Relaxed structures: GaAlN2

One point defect at a time was put into GaAlN2: N vacancy (next to 1 Al and 3 Ga); Ga interstitial. The perfect cell has 36 atoms. Its lattice was held, and the atoms relaxed.

A neutral N vacancy (next to 1 Al and 3 Ga) in GaAlN2 (P3m1), 36-atom cell, spin-polarized, relaxed in PBE (VASP):
{"group": "R3m", "cell": {"a": 9.515, "c": 15.428}, "sites": [["Al", "3a", 0, 0, 0.2271], ["Al", "3a", 0, 0, 0.5562], ["Al", "3a", 0, 0, 0.8891], ["Al", "18c", 0.0002, 0.3325, 0.8895], ["Ga", "9b", 0.1051, 0.2101, 0.0576], ["Ga", "9b", 0.1108, 0.5554, 0.3887], ["Ga", "9b", 0.1109, 0.5555, 0.0563], ["N", "3a", 0, 0, 0.4323], ["N", "3a", 0, 0, 0.7653], ["N", "9b", 0.1107, 0.2214, 0.9273], ["N", "9b", 0.1109, 0.2218, 0.2597], ["N", "9b", 0.1111, 0.5555, 0.2599], ["N", "18c", 0.0014, 0.3346, 0.7658]]}
